Relaxed structures: GeSi3C3Sn

A uniaxial stress strained GeSi3C3Sn along [001]. Positive strain is tensile. Indices refer to the conventional cell of the ordered crystal (Pm). The atoms and the rest of the lattice relaxed, so that the only stress is the imposed one.

GeSi3C3Sn (Pm), relaxed in r2SCAN (VASP):
{"group": "Pm", "cell": {"a": 5.92, "b": 3.369, "c": 11.244, "beta": 90.02}, "sites": [["C", "1a", 0.0137, 0, 0.493], ["C", "1a", 0.6919, 0, 0.7481], ["C", "1b", 0.1468, 0.5, 0.7265], ["C", "1b", 0.4699, 0.5, 0.4976], ["C", "1b", 0.5232, 0.5, 0.0111], ["C", "1b", 0.8172, 0.5, 0.2692], ["Ge", "1a", 0.0107, 0, 0.9949], ["Ge", "1a", 0.3226, 0, 0.2507], ["Si", "1a", 0.3834, 0, 0.0519], ["Si", "1a", 0.9631, 0, 0.3233], ["Si", "1a", 0.9994, 0, 0.7834], ["Si", "1b", 0.1632, 0.5, 0.551], ["Si", "1b", 0.5186, 0.5, 0.3326], ["Si", "1b", 0.8106, 0.5, 0.0891], ["Sn", "1a", 0.6606, 0, 0.5603], ["Sn", "1b", 0.5051, 0.5, 0.8133]]}

GeSi3C3Sn (Pm), relaxed in PBE (GPAW):
{"group": "Pm", "cell": {"a": 5.997, "b": 3.352, "c": 11.39, "beta": 90.07}, "sites": [["C", "1a", 0.0129, 0, 0.5072], ["C", "1a", 0.6936, 0, 0.2527], ["C", "1b", 0.1456, 0.5, 0.2757], ["C", "1b", 0.4681, 0.5, 0.5019], ["C", "1b", 0.5296, 0.5, 0.9885], ["C", "1b", 0.8142, 0.5, 0.729], ["Ge", "1a", 0.016, 0, 0.0071], ["Ge", "1a", 0.3163, 0, 0.7512], ["Si", "1a", 0.0002, 0, 0.2198], ["Si", "1a", 0.3889, 0, 0.9492], ["Si", "1a", 0.9588, 0, 0.6749], ["Si", "1b", 0.1615, 0.5, 0.4495], ["Si", "1b", 0.5188, 0.5, 0.6649], ["Si", "1b", 0.8093, 0.5, 0.9069], ["Sn", "1a", 0.6616, 0, 0.4389], ["Sn", "1b", 0.5047, 0.5, 0.1868]]}

GeSi3C3Sn (Pm), relaxed in LDA (CP2K):
{"group": "Pm", "cell": {"a": 5.861, "b": 3.31, "c": 11.134, "beta": 90.24}, "sites": [["C", "1a", 0.0124, 0, 0.4936], ["C", "1a", 0.6925, 0, 0.7473], ["C", "1b", 0.15, 0.5, 0.7269], ["C", "1b", 0.4713, 0.5, 0.4982], ["C", "1b", 0.5246, 0.5, 0.0099], ["C", "1b", 0.8142, 0.5, 0.2692], ["Ge", "1a", 0.0123, 0, 0.9943], ["Ge", "1a", 0.3175, 0, 0.2497], ["Si", "1a", 0.0017, 0, 0.7825], ["Si", "1a", 0.385, 0, 0.0513], ["Si", "1a", 0.9594, 0, 0.3239], ["Si", "1b", 0.1633, 0.5, 0.5512], ["Si", "1b", 0.5177, 0.5, 0.3335], ["Si", "1b", 0.8091, 0.5, 0.0909], ["Sn", "1a", 0.6609, 0, 0.5607], ["Sn", "1b", 0.5082, 0.5, 0.8128]]}

GeSi3C3Sn (Pm), -0.75% uniaxial strain along [001], relaxed in r2SCAN (VASP):
{"group": "Pm", "cell": {"a": 5.924, "b": 3.375, "c": 11.16, "beta": 90.1}, "sites": [["C", "1a", 0.0139, 0, 0.4931], ["C", "1a", 0.6922, 0, 0.7484], ["C", "1b", 0.1472, 0.5, 0.7272], ["C", "1b", 0.4698, 0.5, 0.4979], ["C", "1b", 0.5232, 0.5, 0.0108], ["C", "1b", 0.8166, 0.5, 0.269], ["Ge", "1a", 0.0108, 0, 0.9956], ["Ge", "1a", 0.3221, 0, 0.251], ["Si", "1a", 0.3839, 0, 0.0515], ["Si", "1a", 0.9624, 0, 0.3229], ["Si", "1a", 0.9995, 0, 0.7839], ["Si", "1b", 0.1633, 0.5, 0.5512], ["Si", "1b", 0.5181, 0.5, 0.3321], ["Si", "1b", 0.8108, 0.5, 0.0887], ["Sn", "1a", 0.6607, 0, 0.5598], ["Sn", "1b", 0.5055, 0.5, 0.8128]]}

GeSi3C3Sn (Pm), -0.75% uniaxial strain along [001], relaxed in PBE (GPAW):
{"group": "Pm", "cell": {"a": 5.998, "b": 3.363, "c": 11.305, "beta": 90.07}, "sites": [["C", "1a", 0.0134, 0, 0.4931], ["C", "1a", 0.6939, 0, 0.7476], ["C", "1b", 0.1466, 0.5, 0.7254], ["C", "1b", 0.4681, 0.5, 0.4985], ["C", "1b", 0.5288, 0.5, 0.011], ["C", "1b", 0.8135, 0.5, 0.2706], ["Ge", "1a", 0.0155, 0, 0.9939], ["Ge", "1a", 0.3158, 0, 0.2492], ["Si", "1a", 0.0004, 0, 0.7811], ["Si", "1a", 0.389, 0, 0.0504], ["Si", "1a", 0.958, 0, 0.3245], ["Si", "1b", 0.1621, 0.5, 0.5508], ["Si", "1b", 0.5182, 0.5, 0.3345], ["Si", "1b", 0.8094, 0.5, 0.0923], ["Sn", "1a", 0.6616, 0, 0.5603], ["Sn", "1b", 0.5056, 0.5, 0.8127]]}

GeSi3C3Sn (Pm), -0.75% uniaxial strain along [001], relaxed in LDA (CP2K):
{"group": "Pm", "cell": {"a": 5.864, "b": 3.318, "c": 11.05, "beta": 90.3}, "sites": [["C", "1a", 0.0126, 0, 0.4937], ["C", "1a", 0.6925, 0, 0.7477], ["C", "1b", 0.1503, 0.5, 0.7277], ["C", "1b", 0.4712, 0.5, 0.4985], ["C", "1b", 0.5242, 0.5, 0.0096], ["C", "1b", 0.814, 0.5, 0.269], ["Ge", "1a", 0.0122, 0, 0.9951], ["Ge", "1a", 0.3174, 0, 0.2502], ["Si", "1a", 0.0017, 0, 0.7831], ["Si", "1a", 0.3854, 0, 0.051], ["Si", "1a", 0.9588, 0, 0.3234], ["Si", "1b", 0.1635, 0.5, 0.5513], ["Si", "1b", 0.5175, 0.5, 0.3329], ["Si", "1b", 0.8093, 0.5, 0.0903], ["Sn", "1a", 0.6608, 0, 0.5602], ["Sn", "1b", 0.5085, 0.5, 0.8123]]}

GeSi3C3Sn (Pm), +0.75% uniaxial strain along [001], relaxed in r2SCAN (VASP):
{"group": "Pm", "cell": {"a": 5.918, "b": 3.36, "c": 11.328, "beta": 90.06}, "sites": [["C", "1a", 0.0135, 0, 0.5072], ["C", "1a", 0.6916, 0, 0.2523], ["C", "1b", 0.1464, 0.5, 0.2742], ["C", "1b", 0.4699, 0.5, 0.5028], ["C", "1b", 0.5237, 0.5, 0.9886], ["C", "1b", 0.8175, 0.5, 0.7305], ["Ge", "1a", 0.0111, 0, 0.0057], ["Ge", "1a", 0.3227, 0, 0.7496], ["Si", "1a", 0.3833, 0, 0.9477], ["Si", "1a", 0.9634, 0, 0.6763], ["Si", "1a", 0.9993, 0, 0.2172], ["Si", "1b", 0.1629, 0.5, 0.4492], ["Si", "1b", 0.519, 0.5, 0.6669], ["Si", "1b", 0.8105, 0.5, 0.9103], ["Sn", "1a", 0.6606, 0, 0.4392], ["Sn", "1b", 0.5046, 0.5, 0.1862]]}

GeSi3C3Sn (Pm), +0.75% uniaxial strain along [001], relaxed in PBE (GPAW):
{"group": "Pm", "cell": {"a": 5.993, "b": 3.344, "c": 11.476, "beta": 90.21}, "sites": [["C", "1a", 0.0124, 0, 0.5074], ["C", "1a", 0.693, 0, 0.253], ["C", "1b", 0.1446, 0.5, 0.2767], ["C", "1b", 0.468, 0.5, 0.5022], ["C", "1b", 0.5305, 0.5, 0.9879], ["C", "1b", 0.815, 0.5, 0.7286], ["Ge", "1a", 0.0165, 0, 0.0079], ["Ge", "1a", 0.317, 0, 0.7514], ["Si", "1a", 0.3889, 0, 0.9489], ["Si", "1a", 0.9596, 0, 0.6744], ["Si", "1a", 0.9998, 0, 0.2206], ["Si", "1b", 0.1609, 0.5, 0.4497], ["Si", "1b", 0.5193, 0.5, 0.6643], ["Si", "1b", 0.8098, 0.5, 0.9063], ["Sn", "1a", 0.6612, 0, 0.4383], ["Sn", "1b", 0.5037, 0.5, 0.1862]]}

GeSi3C3Sn (Pm), +0.75% uniaxial strain along [001], relaxed in LDA (CP2K):
{"group": "Pm", "cell": {"a": 5.86, "b": 3.299, "c": 11.217, "beta": 90.16}, "sites": [["C", "1a", 0.0121, 0, 0.4934], ["C", "1a", 0.6923, 0, 0.747], ["C", "1b", 0.1494, 0.5, 0.726], ["C", "1b", 0.4712, 0.5, 0.4979], ["C", "1b", 0.5252, 0.5, 0.0103], ["C", "1b", 0.8146, 0.5, 0.2696], ["Ge", "1a", 0.0127, 0, 0.9935], ["Ge", "1a", 0.3176, 0, 0.2493], ["Si", "1a", 0.0016, 0, 0.7817], ["Si", "1a", 0.3848, 0, 0.0516], ["Si", "1a", 0.96, 0, 0.3245], ["Si", "1b", 0.163, 0.5, 0.551], ["Si", "1b", 0.518, 0.5, 0.3341], ["Si", "1b", 0.8089, 0.5, 0.0917], ["Sn", "1a", 0.6611, 0, 0.5613], ["Sn", "1b", 0.5075, 0.5, 0.8132]]}

GeSi3C3Sn (Pm), +1.5% uniaxial strain along [001], relaxed in r2SCAN (VASP):
{"group": "Pm", "cell": {"a": 5.917, "b": 3.351, "c": 11.413, "beta": 90.12}, "sites": [["C", "1a", 0.0132, 0, 0.5074], ["C", "1a", 0.6917, 0, 0.2527], ["C", "1b", 0.146, 0.5, 0.2751], ["C", "1b", 0.4698, 0.5, 0.5031], ["C", "1b", 0.5243, 0.5, 0.9881], ["C", "1b", 0.8175, 0.5, 0.7301], ["Ge", "1a", 0.0116, 0, 0.0064], ["Ge", "1a", 0.3224, 0, 0.7499], ["Si", "1a", 0.3832, 0, 0.9473], ["Si", "1a", 0.9635, 0, 0.6757], ["Si", "1a", 0.9994, 0, 0.218], ["Si", "1b", 0.1627, 0.5, 0.4495], ["Si", "1b", 0.5192, 0.5, 0.6663], ["Si", "1b", 0.8104, 0.5, 0.9097], ["Sn", "1a", 0.6606, 0, 0.4387], ["Sn", "1b", 0.5043, 0.5, 0.1858]]}

GeSi3C3Sn (Pm), +1.5% uniaxial strain along [001], relaxed in PBE (GPAW):
{"group": "Pm", "cell": {"a": 5.993, "b": 3.332, "c": 11.561, "beta": 90.44}, "sites": [["C", "1a", 0.0117, 0, 0.5077], ["C", "1a", 0.6919, 0, 0.2533], ["C", "1b", 0.1424, 0.5, 0.2781], ["C", "1b", 0.4677, 0.5, 0.5025], ["C", "1b", 0.5321, 0.5, 0.9872], ["C", "1b", 0.8164, 0.5, 0.7279], ["Ge", "1a", 0.0178, 0, 0.009], ["Ge", "1a", 0.318, 0, 0.7517], ["Si", "1a", 0.3894, 0, 0.9486], ["Si", "1a", 0.9608, 0, 0.6737], ["Si", "1a", 0.9987, 0, 0.2217], ["Si", "1b", 0.1599, 0.5, 0.4501], ["Si", "1b", 0.5204, 0.5, 0.6636], ["Si", "1b", 0.8104, 0.5, 0.9056], ["Sn", "1a", 0.6608, 0, 0.4376], ["Sn", "1b", 0.5017, 0.5, 0.1857]]}

GeSi3C3Sn (Pm), +1.5% uniaxial strain along [001], relaxed in LDA (CP2K):
{"group": "Pm", "cell": {"a": 5.861, "b": 3.287, "c": 11.3, "beta": 90.05}, "sites": [["C", "1a", 0.0119, 0, 0.4932], ["C", "1a", 0.6922, 0, 0.7466], ["C", "1b", 0.1486, 0.5, 0.7251], ["C", "1b", 0.4711, 0.5, 0.4976], ["C", "1b", 0.5258, 0.5, 0.0107], ["C", "1b", 0.815, 0.5, 0.2701], ["Ge", "1a", 0.0132, 0, 0.9926], ["Ge", "1a", 0.3178, 0, 0.2489], ["Si", "1a", 0.0014, 0, 0.7808], ["Si", "1a", 0.3848, 0, 0.0518], ["Si", "1a", 0.9606, 0, 0.3251], ["Si", "1b", 0.1627, 0.5, 0.5507], ["Si", "1b", 0.5186, 0.5, 0.3349], ["Si", "1b", 0.8084, 0.5, 0.0925], ["Sn", "1a", 0.6613, 0, 0.5618], ["Sn", "1b", 0.5067, 0.5, 0.8135]]}

GeSi3C3Sn (Pm), +1.5% uniaxial strain along [001], other dimensions held, relaxed in r2SCAN (VASP):
{"group": "Pm", "cell": {"a": 5.92, "b": 3.369, "c": 11.413, "beta": 90.03}, "sites": [["C", "1a", 0.0134, 0, 0.4927], ["C", "1a", 0.6913, 0, 0.7474], ["C", "1b", 0.1462, 0.5, 0.7253], ["C", "1b", 0.4702, 0.5, 0.4969], ["C", "1b", 0.5232, 0.5, 0.0117], ["C", "1b", 0.8178, 0.5, 0.2697], ["Ge", "1a", 0.0105, 0, 0.994], ["Ge", "1a", 0.3234, 0, 0.2504], ["Si", "1a", 0.3827, 0, 0.0527], ["Si", "1a", 0.9639, 0, 0.324], ["Si", "1a", 0.9994, 0, 0.7824], ["Si", "1b", 0.163, 0.5, 0.5506], ["Si", "1b", 0.5192, 0.5, 0.3334], ["Si", "1b", 0.8105, 0.5, 0.0898], ["Sn", "1a", 0.6604, 0, 0.561], ["Sn", "1b", 0.5049, 0.5, 0.814]]}

GeSi3C3Sn (Pm), +1.5% uniaxial strain along [001], other dimensions held, relaxed in PBE (GPAW):
{"group": "Pm", "cell": {"a": 5.997, "b": 3.352, "c": 11.561, "beta": 90.07}, "sites": [["C", "1a", 0.0123, 0, 0.5076], ["C", "1a", 0.6927, 0, 0.2534], ["C", "1b", 0.144, 0.5, 0.2774], ["C", "1b", 0.4683, 0.5, 0.5025], ["C", "1b", 0.5299, 0.5, 0.9875], ["C", "1b", 0.8154, 0.5, 0.7282], ["Ge", "1a", 0.0158, 0, 0.0082], ["Ge", "1a", 0.3177, 0, 0.7514], ["Si", "1a", 0.3883, 0, 0.9484], ["Si", "1a", 0.9603, 0, 0.6741], ["Si", "1a", 0.9998, 0, 0.2211], ["Si", "1b", 0.1609, 0.5, 0.4499], ["Si", "1b", 0.5196, 0.5, 0.664], ["Si", "1b", 0.8098, 0.5, 0.9062], ["Sn", "1a", 0.6611, 0, 0.4381], ["Sn", "1b", 0.504, 0.5, 0.1861]]}

GeSi3C3Sn (Pm), +1.5% uniaxial strain along [001], other dimensions held, relaxed in LDA (CP2K):
{"group": "Pm", "cell": {"a": 5.861, "b": 3.31, "c": 11.3, "beta": 90.25}, "sites": [["C", "1a", 0.012, 0, 0.4932], ["C", "1a", 0.6918, 0, 0.7467], ["C", "1b", 0.1488, 0.5, 0.7255], ["C", "1b", 0.4716, 0.5, 0.4976], ["C", "1b", 0.5246, 0.5, 0.0106], ["C", "1b", 0.8151, 0.5, 0.2698], ["Ge", "1a", 0.0119, 0, 0.9933], ["Ge", "1a", 0.3187, 0, 0.2493], ["Si", "1a", 0.0015, 0, 0.7813], ["Si", "1a", 0.3843, 0, 0.052], ["Si", "1a", 0.9608, 0, 0.3247], ["Si", "1b", 0.163, 0.5, 0.5508], ["Si", "1b", 0.5183, 0.5, 0.3344], ["Si", "1b", 0.8089, 0.5, 0.0919], ["Sn", "1a", 0.6609, 0, 0.5615], ["Sn", "1b", 0.5077, 0.5, 0.8133]]}
